Relaxed structures: GaAlNP

Films of GaAlNP with (11-20) faces were cut to different thicknesses. Each has the bulk's composition, and bare surfaces. Indices refer to the conventional cell of the ordered crystal (R3m). The in-plane lattice was held at the bulk's, and all atoms relaxed.

The (11-20) surface of GaAlNP (R3m), 3.5 Å film, relaxed in PBE:
8
Lattice="6.3196 -0.0001 0 -1.9125 5.7098 0 0 0 14.7383" pbc="T T F"
P 4.688 2.663 6.109
N -0.125 3.175 6.824
Ga 4.096 0.633 7.054
Al 0.155 4.948 7.156
Al 1.112 2.093 7.582
Ga 3.139 3.488 7.684
N 0.831 0.32 7.914
P 3.732 5.518 8.63

The (11-20) surface of GaAlNP (R3m), 5.2 Å film, relaxed in PBE:
12
Lattice="6.3196 -0.0001 0 -1.9125 5.7098 0 0 0 16.4765" pbc="T T F"
P 4.715 2.895 6.151
Ga 4.111 0.683 6.54
N -0.014 3.149 6.771
Al 0.132 4.993 6.868
N 0.889 0.192 8.238
Al 0.831 2.282 8.238
Ga 3.248 2.977 8.238
P 3.586 5.37 8.238
Al 0.132 4.993 9.609
N -0.014 3.149 9.705
Ga 4.111 0.683 9.936
P 4.715 2.895 10.325

The (11-20) surface of GaAlNP (R3m), 7.0 Å film, relaxed in PBE:
16
Lattice="6.3196 -0.0001 0 -1.9125 5.7098 0 0 0 18.2148" pbc="T T F"
P 4.79 2.904 6.098
Ga 4.135 0.733 6.526
N -0.036 3.215 6.922
Al 0.199 5.046 7.049
Ga 3.249 3.051 8.063
N 0.889 0.216 8.246
P 3.566 5.417 8.188
Al 0.837 2.257 8.265
Al -0.119 5.112 9.949
P 4.522 2.562 10.027
N -0.067 3.071 9.969
Ga 4.205 0.196 10.151
Al 1.155 2.191 11.166
N 0.921 0.36 11.292
Ga 3.178 3.588 11.689
P 5.746 0.049 12.117

The (11-20) surface of GaAlNP (R3m), 8.7 Å film, relaxed in PBE:
20
Lattice="6.3196 -0.0001 0 -1.9125 5.7098 0 0 0 19.953" pbc="T T F"
P 4.843 2.976 6.09
Ga 4.177 0.794 6.456
N -0.005 3.249 6.968
Al 0.265 5.076 7.131
Ga 3.247 3.065 8.006
P 3.577 5.418 8.098
Al 0.848 2.302 8.35
N 0.894 0.223 8.358
Ga 4.132 0.237 9.977
P 4.5 2.579 9.977
N -0.048 3.005 9.977
Al -0.204 5.066 9.977
N 0.894 0.223 11.596
Al 0.848 2.302 11.603
Ga 3.247 3.065 11.947
P 3.577 5.418 11.855
Al 0.265 5.076 12.822
N -0.005 3.249 12.985
Ga 4.177 0.794 13.497
P 4.843 2.976 13.863
